Relaxed structures: CoCu

Films of CoCu with (11-20) faces were cut to different thicknesses. Each has the bulk's composition, and bare surfaces. Indices refer to the conventional cell of the ordered crystal (R-3m). On the cubic axes of the simpler crystal in which Co and Cu aren't told apart, (11-20) is of the type {110}. The in-plane lattice was held at the bulk's, and all atoms relaxed.

The (11-20) surface of CoCu (R-3m), 4.9 Å film, spin-polarized, relaxed in PBEsol (GPAW):
8
Lattice="4.3937 -0.0009 0 -1.3859 4.0445 0 0 0 16.6913" pbc="T T F"
Cu 2.197 0 6.51
Co -0.693 2.022 6.689
Co 0 0 7.679
Cu 1.504 2.022 7.671
Cu 2.197 0 9.02
Co -0.693 2.022 9.013
Co 0 0 10.002
Cu 1.504 2.022 10.182

The (11-20) surface of CoCu (R-3m), 6.2 Å film, spin-polarized, relaxed in PBEsol (GPAW):
10
Lattice="4.3937 -0.0009 0 -1.3859 4.0445 0 0 0 17.9217" pbc="T T F"
Cu 2.197 0 6.499
Co -0.693 2.022 6.672
Co 0 0 7.714
Cu 1.504 2.022 7.667
Cu 2.197 0 8.961
Co -0.693 2.022 8.961
Co 0 0 10.207
Cu 1.504 2.022 10.255
Co -0.693 2.022 11.25
Cu 2.197 0 11.423

The (11-20) surface of CoCu (R-3m), 7.4 Å film, spin-polarized, relaxed in PBEsol (GPAW):
12
Lattice="4.3937 -0.0009 0 -1.3859 4.0445 0 0 0 19.1521" pbc="T T F"
Cu 2.197 0 6.496
Co -0.693 2.022 6.697
Co 0 0 7.691
Cu 1.504 2.022 7.67
Cu 2.197 0 8.95
Co -0.693 2.022 9.004
Co 0 0 10.148
Cu 1.504 2.022 10.202
Cu 2.197 0 11.482
Co -0.693 2.022 11.461
Co 0 0 12.455
Cu 1.504 2.022 12.656

The (11-20) surface of CoCu (R-3m), 8.6 Å film, spin-polarized, relaxed in PBEsol (GPAW):
14
Lattice="4.3937 -0.0009 0 -1.3859 4.0445 0 0 0 20.3825" pbc="T T F"
Cu 2.197 0 6.484
Co -0.693 2.022 6.68
Co 0 0 7.696
Cu 1.504 2.022 7.655
Cu 2.197 0 8.947
Co -0.693 2.022 8.975
Co 0 0 10.191
Cu 1.504 2.022 10.191
Cu 2.197 0 11.436
Co -0.693 2.022 11.408
Co 0 0 12.687
Cu 1.504 2.022 12.728
Co -0.693 2.022 13.703
Cu 2.197 0 13.898
